Relaxed structures: InAl2P3

One point defect at a time was put into InAl2P3: Al vacancy (site 3 of 3); P vacancy (site 3 of 4); P vacancy (site 4 of 4). The perfect cell has 24 atoms. Its lattice was held, and the atoms relaxed.

InAl2P3 (Pmm2), relaxed in r2SCAN (VASP):
{"group": "Pmm2", "cell": {"a": 3.964, "b": 11.912, "c": 5.608}, "sites": [["Al", "1a", 0, 0, 0.003], ["Al", "1d", 0.5, 0.5, 0.4975], ["Al", "2h", 0.5, 0.1601, 0.5015], ["In", "2g", 0, 0.3286, 0.9995], ["P", "1b", 0, 0.5, 0.2665], ["P", "1c", 0.5, 0, 0.7608], ["P", "2g", 0, 0.1555, 0.2642], ["P", "2h", 0.5, 0.3307, 0.721]]}

A neutral Al vacancy (site 3 of 3) in InAl2P3 (Pmm2), 24-atom cell, relaxed in r2SCAN (VASP):
{"group": "Amm2", "cell": {"a": 11.912, "b": 7.927, "c": 11.216}, "sites": [["Al", "2a", 0, 0, 0.4993], ["Al", "4e", 0.5, 0.2481, 0.7535], ["Al", "8f", 0.1464, 0.2492, 0.7457], ["In", "4c", 0.3095, 0, 0.0094], ["In", "4c", 0.3247, 0, 0.4967], ["P", "2b", 0.5, 0, 0.3674], ["P", "2b", 0.5, 0, 0.8767], ["P", "4c", 0.1036, 0, 0.8679], ["P", "4c", 0.1528, 0, 0.3642], ["P", "4d", 0, 0.2432, 0.1064], ["P", "8f", 0.325, 0.2421, 0.6448]]}

A neutral Al vacancy (site 3 of 3) in InAl2P3 (Pmm2), 24-atom cell, relaxed in PBE (VASP):
{"group": "Amm2", "cell": {"a": 11.995, "b": 7.983, "c": 11.294}, "sites": [["Al", "2a", 0, 0, 0.4999], ["Al", "4e", 0.5, 0.2478, 0.7535], ["Al", "8f", 0.1455, 0.2486, 0.7457], ["In", "4c", 0.31, 0, 0.01], ["In", "4c", 0.3243, 0, 0.4963], ["P", "2b", 0.5, 0, 0.367], ["P", "2b", 0.5, 0, 0.8767], ["P", "4c", 0.1022, 0, 0.8683], ["P", "4c", 0.1521, 0, 0.3638], ["P", "4d", 0, 0.2409, 0.1048], ["P", "8f", 0.3245, 0.2414, 0.6454]]}

A neutral P vacancy (site 3 of 4) in InAl2P3 (Pmm2), 24-atom cell, relaxed in r2SCAN (VASP):
23
Lattice="-5.608 -3.9636 0 -5.608 3.9636 0 0 0 -11.9116" pbc="T T T"
P -9.776 0 -10.151
P -4.186 0 -10.097
Al -2.83 -1.965 -10.037
Al -2.83 1.965 -10.037
P -7.187 -1.998 -7.995
In -5.634 0 -7.997
P -7.187 1.998 -7.995
In -11.177 0 -7.903
P -4.137 0 -5.957
Al -2.774 -1.946 -5.916
Al -2.774 1.946 -5.916
P -9.653 0 -5.786
In -5.726 0 -3.962
P -7.051 -2.144 -3.92
P -7.051 2.144 -3.92
In -10.69 0 -3.304
Al -2.866 -1.91 -2.064
Al -2.866 1.91 -2.064
P -4.224 0 -1.911
P -7.048 -1.96 -0.102
Al -0.104 0 -0.08
P -7.048 1.96 -0.102
Al -5.647 0 -0.047

A neutral P vacancy (site 3 of 4) in InAl2P3 (Pmm2), 24-atom cell, relaxed in PBE (VASP):
23
Lattice="-5.6469 -3.9913 0 -5.6469 3.9913 0 0 0 -11.9946" pbc="T T T"
P -9.836 0 -10.228
P -4.211 0 -10.168
Al -2.847 -1.979 -10.109
Al -2.847 1.979 -10.109
P -7.242 -2.011 -8.051
In -5.675 0 -8.054
P -7.242 2.011 -8.051
In -11.257 0 -7.967
Al -2.799 -1.964 -5.959
P -4.165 0 -5.998
Al -2.799 1.964 -5.959
P -9.726 0 -5.825
In -5.769 0 -3.988
P -7.108 -2.16 -3.948
P -7.108 2.16 -3.948
In -10.782 0 -3.32
Al -2.878 -1.928 -2.068
Al -2.878 1.928 -2.068
P -4.248 0 -1.923
P -7.09 -1.974 -0.1
Al -0.094 0 -0.094
P -7.09 1.974 -0.1
Al -5.681 0 -0.047

A neutral P vacancy (site 4 of 4) in InAl2P3 (Pmm2), 24-atom cell, spin-polarized, relaxed in r2SCAN (VASP):
{"group": "Amm2", "cell": {"a": 11.912, "b": 7.927, "c": 11.216}, "sites": [["Al", "2b", 0.5, 0, 0.5007], ["Al", "2b", 0.5, 0, 0.9975], ["Al", "4c", 0.1491, 0, 0.9922], ["Al", "4c", 0.1593, 0, 0.5021], ["Al", "4d", 0, 0.2476, 0.7581], ["In", "8f", 0.3272, 0.2476, 0.2482], ["P", "2a", 0, 0, 0.3733], ["P", "4c", 0.3257, 0, 0.8869], ["P", "4c", 0.3296, 0, 0.3903], ["P", "4e", 0.5, 0.2486, 0.1154], ["P", "8f", 0.1506, 0.2483, 0.119]]}

A neutral P vacancy (site 4 of 4) in InAl2P3 (Pmm2), 24-atom cell, spin-polarized, relaxed in PBE (VASP):
{"group": "Amm2", "cell": {"a": 11.995, "b": 7.983, "c": 11.294}, "sites": [["Al", "2b", 0.5, 0, 0.5004], ["Al", "2b", 0.5, 0, 0.9975], ["Al", "4c", 0.1473, 0, 0.9926], ["Al", "4c", 0.1588, 0, 0.5018], ["Al", "4d", 0, 0.2458, 0.7585], ["In", "8f", 0.3269, 0.2479, 0.2481], ["P", "2a", 0, 0, 0.3725], ["P", "4c", 0.3249, 0, 0.8875], ["P", "4c", 0.3294, 0, 0.3904], ["P", "4e", 0.5, 0.2487, 0.1151], ["P", "8f", 0.1501, 0.2486, 0.1189]]}
